Relaxed structures: Y2ScCu3O6

In Y2ScCu3O6, a fraction x of the Cu atoms was replaced by Ag. Every composition used one cell of 12 atoms with 3 of these sites, and the atoms and the lattice relaxed.

Y2ScCu3O6 (C2/m), relaxed in LDA (CP2K):
{"group": "C2/m", "cell": {"a": 5.845, "b": 10.125, "c": 5.934, "beta": 109.18}, "sites": [["Cu", "2a", 0, 0, 0], ["Cu", "4g", 0, 0.3466, 0], ["O", "4i", 0.1232, 0, 0.3206], ["O", "8j", 0.0987, 0.3421, 0.321], ["Sc", "2d", 0, 0.5, 0.5], ["Y", "4h", 0, 0.1668, 0.5]]}

Y2ScCu2AgO6 (C2), relaxed in PBEsol (our DFT code):
{"group": "C2", "cell": {"a": 5.912, "b": 10.193, "c": 6.129, "beta": 109.03}, "sites": [["Ag", "2a", 0, 0.0153, 0], ["Cu", "2a", 0, 0.3199, 0], ["Cu", "2a", 0, 0.6681, 0], ["O", "4c", 0.0954, 0.3231, 0.3152], ["O", "4c", 0.1083, 0.0085, 0.3436], ["O", "4c", 0.1188, 0.6679, 0.3141], ["Sc", "2b", 0, 0.1672, 0.5], ["Y", "2b", 0, 0.4989, 0.5], ["Y", "2b", 0, 0.8315, 0.5]]}

Y2ScCu2AgO6 (C2), relaxed in LDA (CP2K):
{"group": "C2", "cell": {"a": 5.847, "b": 10.086, "c": 6.098, "beta": 109.04}, "sites": [["Ag", "2a", 0, 0.0199, 0], ["Cu", "2a", 0, 0.3179, 0], ["Cu", "2a", 0, 0.6672, 0], ["O", "4c", 0.0955, 0.323, 0.3161], ["O", "4c", 0.1078, 0.0084, 0.3438], ["O", "4c", 0.119, 0.6675, 0.3152], ["Sc", "2b", 0, 0.1672, 0.5], ["Y", "2b", 0, 0.4988, 0.5], ["Y", "2b", 0, 0.8313, 0.5]]}

Y2ScCuAg2O6 (C2), relaxed in PBEsol (our DFT code):
{"group": "C2", "cell": {"a": 5.885, "b": 10.191, "c": 6.253, "beta": 107.62}, "sites": [["Ag", "2a", 0, 0.3223, 0], ["Ag", "2a", 0, 0.6639, 0], ["Cu", "2a", 0, 0.0109, 0], ["O", "4c", 0.0945, 0.0085, 0.3099], ["O", "4c", 0.1069, 0.326, 0.3374], ["O", "4c", 0.1321, 0.6657, 0.3378], ["Sc", "2b", 0, 0.1667, 0.5], ["Y", "2b", 0, 0.5006, 0.5], ["Y", "2b", 0, 0.8353, 0.5]]}

Y2ScAg3O6 (C2/m), relaxed in LDA (CP2K):
{"group": "C2/m", "cell": {"a": 5.801, "b": 10.055, "c": 6.394, "beta": 107.63}, "sites": [["Ag", "2a", 0, 0, 0], ["Ag", "4g", 0, 0.3447, 0], ["O", "4i", 0.1274, 0, 0.3329], ["O", "8j", 0.1025, 0.3419, 0.3331], ["Sc", "2d", 0, 0.5, 0.5], ["Y", "4h", 0, 0.1668, 0.5]]}
